Relaxed structures: Cd2AsBr

In Cd2AsBr, every Cd atom was replaced by Zn or Hg. Each began in the structure of Cd2AsBr, and the atoms and the lattice relaxed within its symmetry.

Hg2AsBr (P3m1), held on the lattice of Cd2AsBr, relaxed in PBEsol (VASP):
{"group": "P3m1", "cell": {"a": 4.444, "c": 7.133}, "sites": [["As", "1a", 0, 0, 0.9082], ["Br", "1c", "2/3", "1/3", 0.3628], ["Hg", "1a", 0, 0, 0.5538], ["Hg", "1c", "2/3", "1/3", 0.9269]]}
